Relaxed structures: Hf2WAl2Ga

Shear strain was applied to Hf2WAl2Ga between [001] and [010]. The strain is the decrease of the right angle between them, in hundredths of a radian. Indices refer to the conventional cell of the ordered crystal (C2/m). On the hexagonal axes of the simpler crystal in which Ga and Al aren't told apart, [010] is of the type <11-20>. Only the atoms relaxed in the strained cells.

Hf2WAl2Ga (C2/m), relaxed in HISS+SOC:
{"group": "C2/m", "cell": {"a": 9.043, "b": 5.249, "c": 5.285, "beta": 124.75}, "sites": [["Al", "4f", 0.25, 0.25, 0.5], ["Ga", "2c", 0, 0, 0.5], ["Hf", "4i", 0.1287, 0.5, 0.8869], ["W", "2a", 0, 0, 0]]}

Hf2WAl2Ga (C2/m), +2.25% shear strain between [001] and [010], relaxed in r2SCAN:
{"group": "P-1", "cell": {"a": 5.2, "b": 5.253, "c": 5.276, "alpha": 119.09, "beta": 90.49, "gamma": 119.6}, "sites": [["Al", "1b", 0, 0, 0.5], ["Al", "1g", 0, 0.5, 0.5], ["Ga", "1h", 0.5, 0.5, 0.5], ["Hf", "2i", 0.3701, 0.7413, 0.1123], ["W", "1a", 0, 0, 0]]}

Hf2WAl2Ga (C2/m), +2.25% shear strain between [001] and [010], relaxed in PBEsol:
{"group": "P-1", "cell": {"a": 5.178, "b": 5.231, "c": 5.252, "alpha": 119.1, "beta": 90.52, "gamma": 119.6}, "sites": [["Al", "1b", 0, 0, 0.5], ["Al", "1g", 0, 0.5, 0.5], ["Ga", "1h", 0.5, 0.5, 0.5], ["Hf", "2i", 0.3697, 0.7403, 0.1109], ["W", "1a", 0, 0, 0]]}

Hf2WAl2Ga (C2/m), +2.25% shear strain between [001] and [010], relaxed in HSE06:
{"group": "P-1", "cell": {"a": 5.217, "b": 5.265, "c": 5.277, "alpha": 119.17, "beta": 90.49, "gamma": 119.57}, "sites": [["Al", "1b", 0, 0, 0.5], ["Al", "1g", 0, 0.5, 0.5], ["Ga", "1h", 0.5, 0.5, 0.5], ["Hf", "2i", 0.3707, 0.7419, 0.1126], ["W", "1a", 0, 0, 0]]}

Hf2WAl2Ga (C2/m), +2.25% shear strain between [001] and [010], relaxed in HISS+SOC:
{"group": "P-1", "cell": {"a": 5.199, "b": 5.249, "c": 5.263, "alpha": 119.15, "beta": 90.51, "gamma": 119.58}, "sites": [["Al", "1b", 0, 0, 0.5], ["Al", "1g", 0, 0.5, 0.5], ["Ga", "1h", 0.5, 0.5, 0.5], ["Hf", "2i", 0.3707, 0.7422, 0.1132], ["W", "1a", 0, 0, 0]]}

Hf2WAl2Ga (C2/m), +4.5% shear strain between [001] and [010], relaxed in r2SCAN:
{"group": "P-1", "cell": {"a": 5.171, "b": 5.246, "c": 5.254, "alpha": 118.52, "beta": 119.06, "gamma": 91.14}, "sites": [["Al", "1c", 0, 0.5, 0], ["Al", "1g", 0, 0.5, 0.5], ["Ga", "1h", 0.5, 0.5, 0.5], ["Hf", "2i", 0.3702, 0.1124, 0.7415], ["W", "1a", 0, 0, 0]]}

Hf2WAl2Ga (C2/m), +4.5% shear strain between [001] and [010], relaxed in PBEsol:
{"group": "P-1", "cell": {"a": 5.15, "b": 5.222, "c": 5.232, "alpha": 118.53, "beta": 119.05, "gamma": 91.18}, "sites": [["Al", "1c", 0, 0.5, 0], ["Al", "1g", 0, 0.5, 0.5], ["Ga", "1h", 0.5, 0.5, 0.5], ["Hf", "2i", 0.3698, 0.111, 0.7403], ["W", "1a", 0, 0, 0]]}

Hf2WAl2Ga (C2/m), +4.5% shear strain between [001] and [010], relaxed in HSE06:
{"group": "P-1", "cell": {"a": 5.188, "b": 5.247, "c": 5.266, "alpha": 118.59, "beta": 119.02, "gamma": 91.15}, "sites": [["Al", "1c", 0, 0.5, 0], ["Al", "1g", 0, 0.5, 0.5], ["Ga", "1h", 0.5, 0.5, 0.5], ["Hf", "2i", 0.3707, 0.1127, 0.7421], ["W", "1a", 0, 0, 0]]}

Hf2WAl2Ga (C2/m), +4.5% shear strain between [001] and [010], relaxed in HISS+SOC:
{"group": "P-1", "cell": {"a": 5.17, "b": 5.233, "c": 5.25, "alpha": 118.58, "beta": 119.04, "gamma": 91.17}, "sites": [["Al", "1c", 0, 0.5, 0], ["Al", "1g", 0, 0.5, 0.5], ["Ga", "1h", 0.5, 0.5, 0.5], ["Hf", "2i", 0.3708, 0.1133, 0.7425], ["W", "1a", 0, 0, 0]]}

Hf2WAl2Ga (C2/m), +6.75% shear strain between [001] and [010], relaxed in r2SCAN:
{"group": "P-1", "cell": {"a": 5.142, "b": 5.216, "c": 5.256, "alpha": 117.94, "beta": 118.51, "gamma": 91.8}, "sites": [["Al", "1c", 0, 0.5, 0], ["Al", "1g", 0, 0.5, 0.5], ["Ga", "1h", 0.5, 0.5, 0.5], ["Hf", "2i", 0.3703, 0.1126, 0.7417], ["W", "1a", 0, 0, 0]]}

Hf2WAl2Ga (C2/m), +6.75% shear strain between [001] and [010], relaxed in PBEsol:
{"group": "P-1", "cell": {"a": 5.121, "b": 5.192, "c": 5.234, "alpha": 117.95, "beta": 118.51, "gamma": 91.84}, "sites": [["Al", "1c", 0, 0.5, 0], ["Al", "1g", 0, 0.5, 0.5], ["Ga", "1h", 0.5, 0.5, 0.5], ["Hf", "2i", 0.3699, 0.1112, 0.7404], ["W", "1a", 0, 0, 0]]}

Hf2WAl2Ga (C2/m), +6.75% shear strain between [001] and [010], relaxed in HSE06:
{"group": "P-1", "cell": {"a": 5.16, "b": 5.217, "c": 5.268, "alpha": 118.02, "beta": 118.47, "gamma": 91.81}, "sites": [["Al", "1c", 0, 0.5, 0], ["Al", "1g", 0, 0.5, 0.5], ["Ga", "1h", 0.5, 0.5, 0.5], ["Hf", "2i", 0.3707, 0.1129, 0.7424], ["W", "1a", 0, 0, 0]]}

Hf2WAl2Ga (C2/m), +6.75% shear strain between [001] and [010], relaxed in HISS+SOC:
{"group": "P-1", "cell": {"a": 5.142, "b": 5.204, "c": 5.252, "alpha": 118.0, "beta": 118.49, "gamma": 91.83}, "sites": [["Al", "1c", 0, 0.5, 0], ["Al", "1g", 0, 0.5, 0.5], ["Ga", "1h", 0.5, 0.5, 0.5], ["Hf", "2i", 0.371, 0.1134, 0.7427], ["W", "1a", 0, 0, 0]]}
